Relaxed structures: InAl5As6

One point defect at a time was put into InAl5As6: Al vacancy (site 3 of 3); Al-on-As antisite (site 3 of 3); O interstitial. The perfect cell has 36 atoms. Its lattice was held, and the atoms relaxed.

InAl5As6 (P1), relaxed in r2SCAN:
36
Lattice="3.8521 -2.8719 7.7125 -2.5678 5.7438 7.7124 -6.4198 -8.6156 -0.0001" pbc="T T T"
As -4.493 -5.282 0.637
As -0.627 0.402 1.834
As -3.307 -2.298 3.177
In -1.284 -3.823 3.857
In -1.284 1.921 3.857
As -5.681 -5.17 4.535
As 0.739 -2.298 4.535
Al -3.864 -6.699 5.169
Al -3.864 -0.955 5.169
As -1.941 -5.343 5.879
As -1.941 0.401 5.879
Al 0.014 -6.704 6.463
Al -6.406 -3.832 6.463
Al 0.014 -0.96 6.463
As -4.494 -8.154 7.075
As -4.494 -2.41 7.075
Al -2.568 -9.58 7.712
Al -2.568 -3.836 7.712
Al -2.568 1.908 7.712
As -0.641 -2.41 8.35
As -0.641 3.334 8.35
Al -5.149 -6.704 8.962
Al 1.271 -3.832 8.962
Al -5.149 -0.96 8.962
As -3.195 -5.342 9.546
As -3.195 0.402 9.546
Al -1.272 -6.699 10.255
Al -7.691 -3.827 10.255
Al -1.272 -0.955 10.255
As -5.875 -2.298 10.889
As 0.545 0.573 10.889
In -3.852 -3.823 11.569
As -1.829 -2.298 12.248
Al -0.012 1.917 12.881
As -4.509 -5.343 13.592
As -0.642 0.462 14.787

InAl5As6 (P1), relaxed in PBEsol:
36
Lattice="3.8471 -2.8678 7.7047 -2.5658 5.7355 7.7053 -6.4129 -8.6033 0.0005" pbc="T T T"
As -4.489 -5.275 0.637
As -0.626 0.404 1.835
As -3.301 -2.297 3.175
In -1.283 -3.818 3.854
In -1.283 1.918 3.853
As -5.678 -5.165 4.53
As 0.734 -2.297 4.529
Al -3.861 -6.69 5.165
Al -3.861 -0.955 5.164
As -1.94 -5.333 5.872
As -1.94 0.403 5.872
Al 0.012 -6.695 6.457
Al -6.401 -3.827 6.457
Al 0.012 -0.959 6.457
As -4.489 -8.142 7.068
As -4.489 -2.407 7.068
Al -2.566 -9.564 7.705
Al -2.566 -3.829 7.705
Al -2.566 1.907 7.705
As -0.642 -2.407 8.342
As -0.642 3.328 8.342
Al -5.143 -6.694 8.953
Al 1.27 -3.826 8.953
Al -5.143 -0.959 8.953
As -3.192 -5.332 9.54
As -3.192 0.404 9.54
Al -1.27 -6.69 10.245
Al -7.683 -3.822 10.246
Al -1.27 -0.955 10.245
As -5.867 -2.297 10.88
As 0.546 0.571 10.88
In -3.849 -3.818 11.559
As -1.831 -2.297 12.235
Al -0.014 1.913 12.869
As -4.506 -5.333 13.577
As -0.642 0.461 14.773

A neutral Al vacancy (site 3 of 3) in InAl5As6 (P1), 36-atom cell, relaxed in r2SCAN:
35
Lattice="3.8521 -2.8719 7.7125 -2.5678 5.7438 7.7124 -6.4198 -8.6156 -0.0001" pbc="T T T"
As -4.477 -5.31 0.633
As -0.621 0.399 1.819
As -3.324 -2.292 3.205
In -1.276 1.919 3.86
In -1.361 -3.841 4.025
As -5.67 -5.168 4.525
As 0.717 -2.31 4.556
Al -3.827 -6.694 5.191
Al -3.9 -0.97 5.228
As -1.961 0.409 5.898
As -2.036 -5.303 6.179
Al -0.031 -6.701 6.474
Al -6.356 -3.791 6.463
Al -0.032 -0.998 6.499
As -4.505 -8.182 7.062
As -4.424 -2.447 7.112
Al -2.549 -9.592 7.671
Al -2.587 1.916 7.753
As -7.059 -5.271 8.335
As -0.697 -2.436 8.356
Al -5.117 -6.682 8.912
Al -5.12 -0.998 8.941
Al 1.235 -3.814 8.965
As -3.092 -5.294 9.247
As -3.228 0.425 9.633
Al -1.276 -6.693 10.217
Al -1.26 -0.95 10.222
Al -7.696 -3.841 10.26
As -5.854 -2.313 10.89
As 0.583 0.603 10.867
In -3.783 -3.847 11.393
As -1.849 -2.277 12.228
Al -0.009 1.914 12.879
As -4.473 -5.328 13.5
As -0.658 0.463 14.792

A neutral Al vacancy (site 3 of 3) in InAl5As6 (P1), 36-atom cell, relaxed in PBEsol:
35
Lattice="3.8471 -2.8678 7.7047 -2.5658 5.7355 7.7053 -6.4129 -8.6033 0.0005" pbc="T T T"
As -4.47 -5.294 0.625
As -0.626 0.403 1.818
As -3.315 -2.286 3.206
In -1.274 1.915 3.862
In -1.361 -3.852 4.017
As -5.668 -5.15 4.513
As 0.711 -2.312 4.559
Al -3.807 -6.658 5.19
Al -3.903 -0.986 5.244
As -1.958 0.402 5.896
As -2.057 -5.219 6.223
Al -0.059 -6.666 6.451
Al -6.339 -3.778 6.462
Al -0.041 -1.019 6.52
As -4.504 -8.161 7.054
As -4.346 -2.515 7.135
Al -2.549 -9.571 7.661
Al -2.584 1.907 7.752
As -7.051 -5.26 8.33
As -0.787 -2.517 8.324
Al -5.087 -6.647 8.909
Al 1.222 -3.797 8.95
Al -5.11 -1.013 8.916
As -3.068 -5.21 9.186
As -3.221 0.408 9.629
Al -1.288 -6.661 10.196
Al -1.245 -0.977 10.195
Al -7.689 -3.832 10.257
As 0.587 0.597 10.844
As -5.843 -2.302 10.885
In -3.781 -3.852 11.379
As -1.852 -2.28 12.219
Al -0.009 1.901 12.863
As -4.466 -5.318 13.486
As -0.662 0.458 14.78

A neutral Al-on-As antisite (site 3 of 3) in InAl5As6 (P1), 36-atom cell, spin-polarized, relaxed in r2SCAN:
36
Lattice="3.8521 -2.8719 7.7125 -2.5678 5.7438 7.7124 -6.4198 -8.6156 -0.0001" pbc="T T T"
As -0.603 0.411 1.77
As -3.288 -2.269 3.184
In -1.267 1.887 3.84
In -1.278 -3.815 3.854
As -5.666 -5.193 4.494
As 0.777 -2.313 4.535
Al -3.854 -6.697 5.139
Al -3.868 -0.947 5.173
As -1.95 -5.334 5.875
As -1.927 0.384 5.877
Al -0.003 -6.701 6.457
Al -6.356 -3.965 6.481
Al 0.029 -0.974 6.459
As -4.537 -8.089 7.071
As -4.515 -2.415 7.064
Al -2.582 -9.414 7.729
Al -2.585 -3.839 7.721
Al -2.561 1.882 7.715
As -0.642 -2.432 8.325
As -0.63 -8.088 8.379
As -0.645 3.295 8.394
Al -5.165 -0.946 8.941
Al -5.132 -6.682 8.999
Al 1.28 -3.825 8.951
As -3.199 0.39 9.547
As -3.212 -5.288 9.604
Al -1.275 -0.979 10.218
Al -1.274 -6.638 10.271
Al -7.684 -3.82 10.252
As 0.557 0.508 10.845
As -5.886 -2.271 10.853
In -3.877 -3.734 11.67
As -1.797 -2.257 12.241
Al -0.062 1.754 12.854
Al -4.535 -5.385 13.612
As -0.66 0.413 14.82

A neutral Al-on-As antisite (site 3 of 3) in InAl5As6 (P1), 36-atom cell, spin-polarized, relaxed in PBEsol (doubtful):
36
Lattice="3.8471 -2.8678 7.7047 -2.5658 5.7355 7.7053 -6.4129 -8.6033 0.0005" pbc="T T T"
As -4.48 -5.239 0.651
As -0.598 0.425 1.759
As -3.303 -2.266 3.175
In -1.312 -3.815 3.844
In -1.268 1.899 3.836
As -5.658 -5.191 4.488
As 0.705 -2.293 4.502
Al -3.849 -6.697 5.137
Al -3.855 -0.947 5.173
As -1.948 -5.333 5.871
As -1.928 0.402 5.868
Al -0.003 -6.702 6.45
Al 0.012 -0.969 6.448
Al -6.305 -3.899 6.469
As -4.543 -8.081 7.064
As -4.446 -2.412 7.074
Al -2.594 -9.415 7.686
Al -2.549 -3.839 7.73
Al -2.558 1.91 7.699
As -0.624 -2.423 8.327
As -0.631 3.31 8.363
Al 1.289 -3.82 8.946
Al -5.144 -0.958 8.936
Al -5.142 -6.682 9.002
As -3.196 0.404 9.534
As -3.211 -5.302 9.597
Al -7.675 -3.809 10.23
Al -1.28 -0.974 10.211
Al -1.274 -6.649 10.253
As -5.858 -2.291 10.859
As 0.545 0.522 10.871
In -3.864 -3.781 11.684
As -1.802 -2.271 12.231
Al -0.112 1.833 12.849
Al -4.523 -5.447 13.631
As -0.669 0.427 14.793

A neutral O interstitial in InAl5As6 (P1), 36-atom cell, relaxed in r2SCAN:
37
Lattice="3.8521 -2.8719 7.7125 -2.5678 5.7438 7.7124 -6.4198 -8.6156 -0.0001" pbc="T T T"
As -0.622 0.421 1.884
Al -5.113 -9.54 2.591
As -3.175 -2.607 2.787
In -1.187 -3.869 3.925
O -4 -1.544 3.92
In -1.291 1.941 3.911
As -5.677 -5.142 4.575
As 0.756 -2.262 4.592
Al -3.876 -6.677 5.222
Al -3.994 -0.752 5.42
As -2.002 -5.265 5.963
As -1.923 0.437 5.95
Al -6.393 -3.792 6.506
Al 0.009 -0.944 6.534
Al -0.061 -6.602 6.55
As -4.494 -8.135 7.118
As -4.513 -2.371 7.201
Al -2.594 -9.61 7.713
Al -2.58 -3.775 7.797
Al -2.534 1.944 7.764
As -0.667 -8.223 8.309
As -7.041 -5.242 8.399
As -0.619 -2.408 8.421
Al 1.35 -3.815 8.844
Al -5.126 -6.666 8.993
Al -5.165 -0.945 9.061
As -3.174 -5.313 9.61
As -3.171 0.4 9.569
Al -1.329 -6.829 10.183
Al -1.258 -0.947 10.315
As 0.561 0.588 10.886
As -5.868 -2.286 10.973
In -3.804 -3.784 11.639
As -1.92 -2.133 12.36
Al 0.011 1.929 12.854
As -4.507 -5.35 13.604
As -0.598 0.463 14.727

A neutral O interstitial in InAl5As6 (P1), 36-atom cell, relaxed in PBEsol:
37
Lattice="3.8471 -2.8678 7.7047 -2.5658 5.7355 7.7053 -6.4129 -8.6033 0.0005" pbc="T T T"
As -4.516 -5.351 0.595
As -0.62 0.424 1.892
Al -5.106 -9.529 2.588
As -3.167 -2.609 2.781
In -1.183 -3.859 3.933
O -4.028 -1.501 3.868
In -1.29 1.94 3.914
As -5.674 -5.138 4.575
As 0.757 -2.257 4.591
Al -3.873 -6.673 5.215
Al -3.993 -0.751 5.404
As -1.92 0.433 5.943
As -2.007 -5.255 5.96
Al -6.386 -3.788 6.505
Al 0.01 -0.946 6.536
Al -0.067 -6.585 6.558
As -4.487 -8.125 7.112
As -4.505 -2.366 7.19
Al -2.596 -9.603 7.706
Al -2.578 -3.767 7.795
Al -2.531 1.939 7.758
As -7.033 -5.237 8.393
As -0.617 -2.409 8.418
Al 1.357 -3.812 8.83
Al -5.114 -6.655 8.983
Al -5.158 -0.941 9.053
As -3.169 -5.301 9.609
As -3.17 0.406 9.567
Al -1.33 -6.827 10.176
Al -1.259 -0.95 10.307
As 0.563 0.582 10.869
As -5.856 -2.288 10.962
In -3.799 -3.778 11.633
As -1.928 -2.123 12.355
Al 0.01 1.923 12.833
As -4.503 -5.346 13.588
As -0.593 0.457 14.705
